Relaxed structures: Ga5AlSb6

One point defect at a time was put into Ga5AlSb6: Ga vacancy (site 1 of 5); Sb vacancy (site 5 of 6); Al interstitial. The perfect cell has 36 atoms. Its lattice was held, and the atoms relaxed.

A neutral Ga vacancy (site 1 of 5) in Ga5AlSb6 (P3m1), 36-atom cell, spin-polarized, relaxed in r2SCAN (VASP):
{"group": "P31m", "cell": {"a": 7.528, "c": 21.237}, "sites": [["Al", "3c", 0, 0.6659, 0.3308], ["Ga", "1a", 0, 0, 0.5009], ["Ga", "2b", "1/3", "2/3", 0.5009], ["Ga", "2b", "1/3", "2/3", 0.9968], ["Ga", "3c", 0, 0.3245, 0.1611], ["Ga", "3c", 0, 0.3341, 0.6693], ["Ga", "3c", 0, 0.6677, 0.8387], ["Sb", "1a", 0, 0, 0.11], ["Sb", "1a", 0, 0, 0.6271], ["Sb", "2b", "1/3", "2/3", 0.123], ["Sb", "2b", "1/3", "2/3", 0.6267], ["Sb", "3c", 0, 0.3314, 0.2883], ["Sb", "3c", 0, 0.333, 0.7952], ["Sb", "3c", 0, 0.6663, 0.4583], ["Sb", "3c", 0, 0.6943, 0.964]]}

A neutral Ga vacancy (site 1 of 5) in Ga5AlSb6 (P3m1), 36-atom cell, spin-polarized, relaxed in PBEsol (VASP):
{"group": "P31m", "cell": {"a": 7.501, "c": 21.151}, "sites": [["Al", "3c", 0, 0.6655, 0.3302], ["Ga", "1a", 0, 0, 0.5013], ["Ga", "2b", "1/3", "2/3", 0.501], ["Ga", "2b", "1/3", "2/3", 0.9955], ["Ga", "3c", 0, 0.3221, 0.1594], ["Ga", "3c", 0, 0.3345, 0.6704], ["Ga", "3c", 0, 0.6686, 0.8405], ["Sb", "1a", 0, 0, 0.1041], ["Sb", "1a", 0, 0, 0.628], ["Sb", "2b", "1/3", "2/3", 0.122], ["Sb", "2b", "1/3", "2/3", 0.6273], ["Sb", "3c", 0, 0.3307, 0.2868], ["Sb", "3c", 0, 0.3337, 0.7966], ["Sb", "3c", 0, 0.6663, 0.4582], ["Sb", "3c", 0, 0.7052, 0.9663]]}

A neutral Sb vacancy (site 5 of 6) in Ga5AlSb6 (P3m1), 36-atom cell, relaxed in r2SCAN (VASP):
35
Lattice="0 -7.5283 0 -6.5197 3.7641 0 0 0 -21.2371" pbc="T T T"
Sb -0.013 -5.189 -20.415
Sb -2.178 -1.355 -20.407
Sb -4.369 2.409 -20.407
Ga -0.013 -5.08 -17.73
Ga -2.172 -1.284 -17.73
Ga -4.374 2.48 -17.73
Sb -4.346 -2.532 -16.801
Sb -0.013 -2.546 -16.792
Sb -2.201 1.232 -16.801
Ga -2.201 -6.21 -14.116
Ga -4.346 -2.446 -14.116
Ga -0.013 -2.448 -14.089
Sb -0.013 -7.424 -13.213
Sb -2.185 -3.706 -13.175
Sb -4.362 0.058 -13.175
Ga -0.013 -7.291 -10.523
Ga -2.144 -3.619 -10.473
Ga -4.402 0.145 -10.473
Sb -4.392 -4.849 -9.662
Sb -2.155 -1.084 -9.662
Sb -0.013 -4.797 -9.382
Al -1.575 -1.017 -7.01
Al -4.971 2.747 -7.01
Al -0.013 -4.608 -6.476
Sb -2.403 -6.067 -6.217
Sb -4.143 -2.303 -6.217
Ga -0.013 -2.992 -4.143
Ga -4.319 -2.725 -3.588
Ga -2.228 1.039 -3.588
Sb -0.013 -0.372 -2.959
Sb -2.132 -3.975 -2.702
Sb -4.415 -0.211 -2.702
Ga -0.013 -0.183 -0.236
Ga -2.163 -3.878 -0.054
Ga -4.384 -0.114 -0.054

A neutral Sb vacancy (site 5 of 6) in Ga5AlSb6 (P3m1), 36-atom cell, relaxed in PBEsol (VASP):
35
Lattice="0 -7.5009 0 -6.496 3.7505 0 0 0 -21.1514" pbc="T T T"
Sb -0.013 -5.165 -20.339
Sb -2.17 -1.342 -20.339
Sb -4.353 2.408 -20.339
Ga -0.013 -5.054 -17.659
Ga -2.165 -1.273 -17.665
Ga -4.358 2.478 -17.665
Sb -4.329 -2.517 -16.729
Sb -0.013 -2.531 -16.723
Sb -2.193 1.233 -16.729
Ga -2.194 -6.202 -14.052
Ga -4.329 -2.451 -14.052
Ga -0.013 -2.454 -14.028
Sb -0.013 -7.409 -13.142
Sb -2.178 -3.705 -13.1
Sb -4.345 0.046 -13.1
Ga -0.013 -7.302 -10.461
Ga -2.143 -3.629 -10.408
Ga -4.38 0.122 -10.408
Sb -4.378 -4.854 -9.57
Sb -2.145 -1.104 -9.57
Sb -0.013 -4.804 -9.327
Al -1.529 -1.052 -6.91
Al -4.994 2.698 -6.91
Al -0.013 -4.568 -6.469
Sb -2.409 -6.043 -6.226
Sb -4.114 -2.293 -6.226
Ga -0.013 -2.919 -4.211
Ga -4.303 -2.695 -3.603
Ga -2.22 1.055 -3.603
Sb -0.013 -0.348 -2.963
Sb -2.105 -3.922 -2.723
Sb -4.418 -0.172 -2.723
Ga -0.013 -0.174 -0.25
Ga -2.151 -3.858 -0.077
Ga -4.372 -0.107 -0.077

A neutral Al interstitial in Ga5AlSb6 (P3m1), 36-atom cell, spin-polarized, relaxed in r2SCAN (VASP):
{"group": "P31m", "cell": {"a": 7.528, "c": 21.237}, "sites": [["Al", "1a", 0, 0, 0.3855], ["Al", "3c", 0, 0.6614, 0.3337], ["Ga", "1a", 0, 0, 0.5136], ["Ga", "1a", 0, 0, 0.9998], ["Ga", "2b", "1/3", "2/3", 0.505], ["Ga", "2b", "1/3", "2/3", 0.9992], ["Ga", "3c", 0, 0.3332, 0.163], ["Ga", "3c", 0, 0.3375, 0.6718], ["Ga", "3c", 0, 0.6673, 0.8358], ["Sb", "1a", 0, 0, 0.1241], ["Sb", "1a", 0, 0, 0.6365], ["Sb", "2b", "1/3", "2/3", 0.1241], ["Sb", "2b", "1/3", "2/3", 0.6297], ["Sb", "3c", 0, 0.331, 0.2891], ["Sb", "3c", 0, 0.3346, 0.7958], ["Sb", "3c", 0, 0.6661, 0.462], ["Sb", "3c", 0, 0.6672, 0.96]]}

A neutral Al interstitial in Ga5AlSb6 (P3m1), 36-atom cell, spin-polarized, relaxed in PBEsol (VASP):
{"group": "P31m", "cell": {"a": 7.501, "c": 21.151}, "sites": [["Al", "1a", 0, 0, 0.3834], ["Al", "3c", 0, 0.6561, 0.334], ["Ga", "1a", 0, 0, 0.5141], ["Ga", "1a", 0, 0, 0.9993], ["Ga", "2b", "1/3", "2/3", 0.5051], ["Ga", "2b", "1/3", "2/3", 0.9993], ["Ga", "3c", 0, 0.3326, 0.1626], ["Ga", "3c", 0, 0.3379, 0.672], ["Ga", "3c", 0, 0.6675, 0.8354], ["Sb", "1a", 0, 0, 0.1238], ["Sb", "1a", 0, 0, 0.6374], ["Sb", "2b", "1/3", "2/3", 0.1245], ["Sb", "2b", "1/3", "2/3", 0.6298], ["Sb", "3c", 0, 0.3267, 0.2889], ["Sb", "3c", 0, 0.3348, 0.7961], ["Sb", "3c", 0, 0.6666, 0.4623], ["Sb", "3c", 0, 0.667, 0.9599]]}
